Relaxed structures: Y4HfZrO10

Biaxial strain was applied to Y4HfZrO10 in the (100) plane. Positive strain is tensile. Indices refer to the conventional cell of the ordered crystal (Amm2). The atoms and the rest of the lattice relaxed, so that the only stress is the imposed one.

Y4HfZrO10 (Amm2), +0.75% biaxial strain in the (100) plane, relaxed in PBE (VASP):
{"group": "Amm2", "cell": {"a": 10.856, "b": 4.148, "c": 11.314}, "sites": [["Hf", "2a", 0, 0, 0.8228], ["O", "2a", 0, 0, 0.2666], ["O", "2b", 0.5, 0, 0.7372], ["O", "4c", 0.1305, 0, 0.9511], ["O", "4c", 0.1613, 0, 0.7081], ["O", "4c", 0.3348, 0, 0.2913], ["O", "4c", 0.3683, 0, 0.0483], ["Y", "4c", 0.183, 0, 0.1396], ["Y", "4c", 0.315, 0, 0.8601], ["Zr", "2b", 0.5, 0, 0.1768]]}

Y4HfZrO10 (Amm2), +1.5% biaxial strain in the (100) plane, relaxed in PBE (VASP):
{"group": "Amm2", "cell": {"a": 10.805, "b": 4.178, "c": 11.398}, "sites": [["Hf", "2a", 0, 0, 0.8227], ["O", "2a", 0, 0, 0.267], ["O", "2b", 0.5, 0, 0.7367], ["O", "4c", 0.1306, 0, 0.9509], ["O", "4c", 0.1615, 0, 0.7081], ["O", "4c", 0.3347, 0, 0.2913], ["O", "4c", 0.3683, 0, 0.0484], ["Y", "4c", 0.1828, 0, 0.1396], ["Y", "4c", 0.3152, 0, 0.86], ["Zr", "2b", 0.5, 0, 0.1769]]}

Y4HfZrO10 (Amm2), +2.25% biaxial strain in the (100) plane, relaxed in PBE (VASP):
{"group": "Amm2", "cell": {"a": 10.757, "b": 4.209, "c": 11.482}, "sites": [["Hf", "2a", 0, 0, 0.8226], ["O", "2a", 0, 0, 0.2672], ["O", "2b", 0.5, 0, 0.7364], ["O", "4c", 0.1306, 0, 0.9507], ["O", "4c", 0.1616, 0, 0.7082], ["O", "4c", 0.3345, 0, 0.2912], ["O", "4c", 0.3682, 0, 0.0486], ["Y", "4c", 0.1826, 0, 0.1398], ["Y", "4c", 0.3154, 0, 0.8599], ["Zr", "2b", 0.5, 0, 0.177]]}

Y4HfZrO10 (Amm2), +2.25% biaxial strain in the (100) plane, other dimensions held, relaxed in PBE (VASP):
{"group": "Amm2", "cell": {"a": 10.912, "b": 4.209, "c": 11.482}, "sites": [["Hf", "2a", 0, 0, 0.8234], ["O", "2a", 0, 0, 0.2671], ["O", "2b", 0.5, 0, 0.7365], ["O", "4c", 0.1307, 0, 0.9506], ["O", "4c", 0.1612, 0, 0.7089], ["O", "4c", 0.3348, 0, 0.2905], ["O", "4c", 0.3681, 0, 0.0487], ["Y", "4c", 0.1833, 0, 0.1401], ["Y", "4c", 0.3146, 0, 0.8596], ["Zr", "2b", 0.5, 0, 0.1762]]}
